Relaxed structures: Al2SeS

The amount of P in Al2SeS was varied, by putting it in place of one Se atom in cells of 32 and 16 atoms. In each cell the atoms and the lattice relaxed.

P substituting for Se in Al2SeS (P-6m2), 12.5% P, spin-polarized, relaxed in PBE+D3(BJ) (VASP):
{"group": "P3m1", "cell": {"a": 7.31, "c": 15.68}, "sites": [["Al", "1b", "1/3", "2/3", 0.0793], ["Al", "1b", "1/3", "2/3", 0.9157], ["Al", "1c", "2/3", "1/3", 0.4201], ["Al", "1c", "2/3", "1/3", 0.5844], ["Al", "3d", 0.1664, 0.3328, 0.5833], ["Al", "3d", 0.1665, 0.333, 0.4196], ["Al", "3d", 0.3306, 0.1653, 0.9145], ["Al", "3d", 0.3377, 0.1688, 0.0788], ["P", "1a", 0, 0, 0.8544], ["S", "1b", "1/3", "2/3", 0.3552], ["S", "1b", "1/3", "2/3", 0.647], ["S", "3d", 0.3321, 0.1661, 0.6483], ["S", "3d", 0.3336, 0.1668, 0.355], ["Se", "1a", 0, 0, 0.1527], ["Se", "3d", 0, 0.5, 0.8403], ["Se", "3d", 0.0007, 0.5004, 0.1571]]}

P substituting for Se in Al2SeS (P-6m2), 25% P, relaxed in PBE+D3(BJ) (VASP):
16
Lattice="3.6691 0 0 -1.8346 3.1776 0 0 0 31.0498" pbc="T T T"
Al 0 2.118 1.344
Se 1.835 1.059 2.544
S 0 2.118 5.717
Al 0 0 6.729
Al 0 0 9.298
S 0 2.118 10.302
P 1.835 1.059 13.167
Al 0 2.118 13.935
Al 0 2.118 16.533
Se 1.835 1.059 17.729
S 0 2.118 20.866
Al 0 0 21.877
Al 0 0 24.446
S 0 2.118 25.454
Se 1.835 1.059 28.627
Al 0 2.118 29.83
